Relaxed structures: SnSi4C3Ge2

Sheets with different numbers of (001) layers were taken from layered SnSi4C3Ge2, stacked as in the bulk. Indices refer to the conventional cell of the ordered crystal (Imm2). Each sheet stands free in vacuum, and its atoms and in-plane lattice relaxed.

SnSi4C3Ge2 (Imm2), relaxed in r2SCAN+rVV10 (VASP):
{"group": "Imm2", "cell": {"a": 3.116, "b": 3.226, "c": 31.791}, "sites": [["C", "2a", 0, 0, 0.2331], ["C", "2a", 0, 0, 0.4039], ["C", "2a", 0, 0, 0.9705], ["Ge", "2a", 0, 0, 0.5651], ["Ge", "2a", 0, 0, 0.8168], ["Si", "2b", 0, 0.5, 0.3722], ["Si", "2b", 0, 0.5, 0.5056], ["Si", "2b", 0, 0.5, 0.7617], ["Si", "2b", 0, 0.5, 0.9388], ["Sn", "2b", 0, 0.5, 0.1822]]}

SnSi4C3Ge2 (Imm2), relaxed in rev-vdW-DF2 (VASP):
{"group": "Imm2", "cell": {"a": 3.128, "b": 3.241, "c": 31.923}, "sites": [["C", "2b", 0, 0.5, 0.2323], ["C", "2b", 0, 0.5, 0.4042], ["C", "2b", 0, 0.5, 0.9709], ["Ge", "2b", 0, 0.5, 0.5661], ["Ge", "2b", 0, 0.5, 0.8165], ["Si", "2a", 0, 0, 0.3727], ["Si", "2a", 0, 0, 0.5061], ["Si", "2a", 0, 0, 0.7609], ["Si", "2a", 0, 0, 0.9392], ["Sn", "2a", 0, 0, 0.181]]}

A sheet of SnSi4C3Ge2 (Imm2), 1 layer, relaxed in r2SCAN+rVV10 (VASP):
10
Lattice="3.1162 0 0 0 3.2284 0 0 0 25.2464" pbc="T T F"
Sn 0 1.614 6.528
C 0 0 8.138
Si 1.558 0 9.043
Ge 1.558 1.614 10.799
Si 0 1.614 12.569
C 0 0 13.571
Si 1.558 0 14.686
C 1.558 1.614 15.689
Si 0 1.614 16.808
Ge 0 0 18.702

A sheet of SnSi4C3Ge2 (Imm2), 1 layer, relaxed in rev-vdW-DF2 (VASP):
10
Lattice="3.1307 0 0 0 3.2367 0 0 0 25.2464" pbc="T T F"
Sn 0 1.618 6.455
C 0 0 8.088
Si 1.565 0 8.991
Ge 1.565 1.618 10.783
Si 0 1.618 12.585
C 0 0 13.589
Si 1.565 0 14.71
C 1.565 1.618 15.721
Si 0 1.618 16.846
Ge 0 0 18.764

A sheet of SnSi4C3Ge2 (Imm2), 2 layers, relaxed in r2SCAN+rVV10 (VASP):
20
Lattice="3.1159 0 0 0 3.2269 0 0 0 41.1106" pbc="T T F"
Sn 0 1.613 6.49
C 0 0 8.101
Si 1.558 0 9.004
Ge 1.558 1.613 10.76
Si 0 1.613 12.528
C 0 0 13.532
Si 1.558 0 14.645
C 1.558 1.613 15.65
Si 0 1.613 16.768
Ge 0 0 18.659
Sn 1.558 0 22.418
C 1.558 1.613 24.043
Si 0 1.613 24.943
Ge 0 0 26.703
Si 1.558 0 28.475
C 1.558 1.613 29.478
Si 0 1.613 30.592
C 0 0 31.595
Si 1.558 0 32.713
Ge 1.558 1.613 34.607

A sheet of SnSi4C3Ge2 (Imm2), 2 layers, relaxed in rev-vdW-DF2 (VASP):
20
Lattice="3.1299 0 0 0 3.2342 0 0 0 41.1106" pbc="T T F"
Sn 0 1.617 6.369
C 0 0 8.003
Si 1.565 0 8.905
Ge 1.565 1.617 10.7
Si 0 1.617 12.502
C 0 0 13.507
Si 1.565 0 14.627
C 1.565 1.617 15.641
Si 0 1.617 16.765
Ge 0 0 18.68
Sn 1.565 0 22.382
C 1.565 1.617 24.03
Si 0 1.617 24.928
Ge 0 0 26.73
Si 1.565 0 28.537
C 1.565 1.617 29.542
Si 0 1.617 30.663
C 0 0 31.675
Si 1.565 0 32.8
Ge 1.565 1.617 34.718
